Relaxed structures: Ti2V2GeSi7

The amount of Cu in Ti2V2GeSi7 was varied, by putting it in place of one Si atom (next to 5 Si, 3 Ti and 2 V) in cells of 24 and 12 atoms. In each cell the atoms and the lattice relaxed.

Cu substituting for Si (next to 5 Si, 3 Ti and 2 V) in Ti2V2GeSi7 (C2), 7.14% Cu, relaxed in PBE (VASP):
24
Lattice="4.2653 -4.0849 4.7666 4.2653 4.0849 4.7666 -4.2387 4.0849 4.7425" pbc="T T T"
Ti 0.006 0.016 2.34
V 2.16 2.025 3.597
Si 2.069 -0.685 3.663
Si 4.265 -2.768 4.767
Ti 4.265 0.018 4.767
Si 0.013 1.174 4.755
Si 4.265 2.733 4.767
Ti 0.013 4.043 4.755
Si 2.16 3.382 5.922
Si -2.095 4.802 5.93
V 2.215 -2.055 5.972
Si 2.149 0.691 5.98
Si 0.017 5.515 7.027
Ge 4.323 -1.315 7.148
Ge -0.031 2.77 7.128
Ti 0.02 0.016 7.169
Si 4.275 1.43 7.249
Si 6.386 0.718 8.345
V 2.077 2.03 8.303
Si 2.143 4.776 8.296
Si 2.132 -0.703 8.354
Cu 4.279 2.727 9.521
Si 2.223 3.4 10.612
V 2.132 6.11 10.679

Cu substituting for Si (next to 5 Si, 3 Ti and 2 V) in Ti2V2GeSi7 (C2), 14.3% Cu, relaxed in PBE (VASP):
12
Lattice="0.0343 0 4.7605 4.2717 -4.0778 0.031 4.2717 4.0778 0.031" pbc="T T T"
Si 4.272 -2.867 0.031
Ti 4.272 -0.038 0.031
Cu 4.272 2.709 0.031
V 2.218 -2.053 1.215
Si 6.467 -0.695 1.154
Si 2.163 0.708 1.213
Ti 4.289 -4.046 2.411
Ge 4.289 -1.298 2.411
Si 4.289 1.466 2.411
V 6.36 -2.053 3.608
Si 6.414 0.708 3.609
Si 2.11 -0.695 3.668
